Orthorhombic LaPrCr2O6 from first principles

The starting structure is Materials Project mp-1222955.

Method
VASP relaxed the atoms and the lattice in PBE+U, with PBE PAW potentials (O, Cr_pv, La, Pr_3), a 520 eV cutoff, Gaussian smearing of 0.05 eV, U = 3.7 eV on Cr d and 3×4×4 k-points along the computed cell's own vectors. r2SCAN was run once at that geometry, with no U, from the same starting spins. Its potential for Cr has the 3p shell in the core. The spins are collinear and spin–orbit coupling is left out, so no moment has an orbital part. An atom's moment is the part within a sphere round it, so the atoms' moments needn't add up to the cell's. In a test, such moments on V to Ni lay typically 0.2 to 0.4 μB from measured ordered moments. In a test, a search of spin orders like the one below ended with antiparallel spins for three in four known antiferromagnets, and with parallel ones for seven in eight ferromagnets.

Computing times, on virtual CPUs of a shared server
Method | k-points | Work | Runs | Total CPU time
PBE+U (VASP) | 3×4×4 | 1 cell of 20 atoms, relaxed | 6 | 1.8 h
r2SCAN (VASP) | 3×4×4 | 1 cell of 20 atoms, fixed geometry | 1 | 38 min
A total includes any relaxation, mostly from another method's geometry, and further runs for band edges, spin states, other properties or references, whose cells and meshes can differ.

The 4f electrons of Pr are frozen in the core, as in Pr³⁺, so no computed moment includes theirs. By Hund's rules the free ion has 3.2 μB, from spin and orbit together, and a crystal's field can lower that. The PBE+U formation energy is against the pure elements, each relaxed by the same method but with no U on Cr. It includes the fitted corrections of Wang et al. (2021) that the Materials Project uses: −0.687 eV for each O and −1.999 eV for each Cr. In a test on known compounds, such values lay typically 0.05 eV per atom from measured enthalpies, and over 0.18 in one case of ten. It doesn't show whether the crystal is stable against other compounds.

Results
Property | Method and value
Net spin moment of the 20-atom cell, without the 4f electrons of Pr | PBE+U gives 0.00 μB, r2SCAN gives 0.00 μB
Formation energy | PBE+U gives −3.164 eV/atom
Volume | PBE+U gives 12.20 Å³ per atom

In PBE+U the state given has antiparallel spins that cancel, and a gap at the computed k-points. Its spins started with sizes of 4 μB on Cr. The crystal was first relaxed from a start with parallel spins, and two other patterns of signs were then tried at that geometry. The lower lay 31 meV per atom of Cr below the first state, so it was relaxed in its turn and is the one given. The first had parallel spins, with a net moment of 12.00 μB for this cell. An order that wasn't tried may lie lower. The relaxation kept the symmetry of the atoms and their starting spins. Any distortions of under 0.02 Å were then averaged out.

Structure
The crystal is orthorhombic (Pmc21). Its 20-atom cell in JSON:
{"lattice_angstrom": [[7.8594, 0.0, 0.0], [0.0, 5.5375, 0.0], [0.0, 0.0, 5.606]], "species": ["O", "O", "O", "O", "O", "O", "O", "O", "O", "O", "O", "O", "Cr", "Cr", "Cr", "Cr", "La", "La", "Pr", "Pr"], "fractional": [[0.0, 0.1667, 0.9795], [0.0, 0.8333, 0.4795], [0.5, 0.3288, 0.0181], [0.5, 0.6712, 0.5181], [0.2914, 0.0398, 0.7107], [0.7086, 0.9602, 0.2107], [0.7955, 0.4624, 0.2872], [0.2045, 0.5376, 0.7872], [0.2045, 0.4624, 0.2872], [0.7955, 0.5376, 0.7872], [0.7086, 0.0398, 0.7107], [0.2914, 0.9602, 0.2107], [0.7511, 0.7505, 0.5002], [0.2489, 0.2495, 0.0002], [0.2489, 0.7505, 0.5002], [0.7511, 0.2495, 0.0002], [0.5, 0.2416, 0.4617], [0.5, 0.7584, 0.9617], [0.0, 0.2604, 0.5446], [0.0, 0.7396, 0.0446]]}

Spin moments in μB, without the 4f electrons of Pr, in the same order of atoms:
PBE+U: 0.00 0.00 0.00 0.00 0.00 0.00 0.00 0.00 0.00 0.00 0.00 0.00 2.88 2.88 −2.88 −2.88 0.00 0.00 0.00 0.00
r2SCAN: 0.00 0.00 0.00 0.00 0.00 0.00 0.00 0.00 0.00 0.00 0.00 0.00 2.79 2.79 −2.79 −2.79 0.00 0.00 0.00 0.00